Cu3AuAg8 (C2/m)

This crystal was modelled from AuAg2 (Immm) by replacing 75% of the Au by Cu in an ordered pattern.

We optimised the atoms and lattice with plane-wave r2SCAN, keeping the symmetry. For comparison we relaxed it with PBEsol, r2SCAN+D3(BJ)+SOC and the machine-learned potential MACE-MPA-0.

Computing times, on virtual CPUs of a shared AMD EPYC server
Method | k-points | One run
r2SCAN | 6×5×5 | 1.9 min on 1 CPU
PBEsol | 6×5×5 | 76 s on 1 CPU
r2SCAN+D3(BJ)+SOC | 6×5×5 | 66 s on 4 CPUs
MACE-MPA-0 | n/a | under 1 s on 1 CPU
One run is the wall time to compute the 12-atom cell from scratch, at fixed geometry with those k-points, plus any analysis of its bands, orbitals and charges, which differs between methods.

The density of states is a broadened average over interpolated bands, and can be 20% or more from the value at the Fermi level itself.

The crystal is monoclinic, C2/m (No. 12), with a = 9.366 Å, b = 8.490 Å, c = 4.884 Å, β = 100.2°. Its sites are Ag 4h (0, 0.333, 1/2), 8j (0.254, 0.336, 0.254), 4g (0, 0.159, 0); Cu 4i (0.247, 0, 0.252), 2c (0, 0, 1/2); Au 2b (0, 1/2, 0).

At 0 K, r2SCAN finds no imaginary vibration at the zone centre. In r2SCAN it is unstable against its elements.

Property | r2SCAN | PBEsol | r2SCAN+D3(BJ)+SOC | MACE-MPA-0
Formation energy (eV/atom) | 0.067 | 0.057 | 0.070 | 0.060
Volume per atom (Å³) | 15.93 | 15.44 | 15.52 | 16.64
Bulk modulus (GPa) | n/a | 133 | n/a | 94
Density of states within 0.4 eV of E_F (states/eV per atom) | 0.25 | 0.26 | 0.25 | n/a

It has no band gap in r2SCAN.